Trigonal SrHfV2O8 from first principles

The starting structure is a calculated one from the Alexandria database (agm004880752).

Structure relaxed by HSE06 in our DFT code. Relaxed separately: r2SCAN (our DFT code), the machine-learned potential PET-MAD-S 1.6 and r2SCAN+D3(BJ) (our DFT code).

Computing times, on virtual CPUs of a shared AMD EPYC server
Method | k-points | One run
HSE06 (our DFT code) | 6×6×4 | 49 s on 4 CPUs
r2SCAN (our DFT code) | 6×6×4 | 30 s on 1 CPU
r2SCAN+D3(BJ) (our DFT code) | 6×6×4 | 27 s on 1 CPU
MS0 (VASP) | 6×6×4 | not given
r2SCAN0 (our DFT code) | 4×4×3 | 60 s on 2 CPUs
PET-MAD-S 1.6 | n/a | under 1 s on 1 CPU
One run is the wall time to compute the 12-atom cell from scratch, at fixed geometry with those k-points, plus any analysis of its bands, orbitals and charges, which differs between methods. Semilocal runs correct the energies, forces and stresses of r2SCAN0 (our DFT code) for a coarse k-mesh, and a single run's time leaves them out.

The crystal is trigonal (P-3m1). Its primitive cell in POSCAR format:
SrHfV2O8
1.0
5.5998 0 0
-2.7999 4.8496 0
0 0 6.9059
O V Sr Hf
8 2 1 1
Direct
0.3333 0.6667 0.9998
0.6667 0.3333 0.0002
0.1639 0.8361 0.3091
0.8361 0.1639 0.6909
0.1639 0.3277 0.3091
0.8361 0.6723 0.6909
0.6723 0.8361 0.3091
0.3277 0.1639 0.6909
0.3333 0.6667 0.2334
0.6667 0.3333 0.7666
0 0 0
0 0 0.5

Sr has 6 O at 2.66 Å; Hf has 6 O at 2.06 Å; V has 4 O at 1.61 to 1.72 Å.

Property | HSE06 | r2SCAN | PET-MAD-S 1.6 | r2SCAN+D3(BJ)
Band gap (eV) | 4.79 | 3.55 | n/a | 3.55
Formation energy (eV/atom) | −2.946 | −3.067 | n/a | −3.063
Volume per atom (Å³) | 15.63 | 15.56 | 15.58 | 15.40
Bulk modulus (GPa) | n/a | n/a | 74 | n/a
Harmonic-mean electron mass (m_e) | n/a | 1.259 | n/a | 1.251
Shear modulus (GPa) | n/a | n/a | 27 | n/a

In HSE06 the gap is direct.

At 0 K, PBEsol in our DFT code finds it unstable, with imaginary vibration at the zone centre (down to 56i cm⁻¹).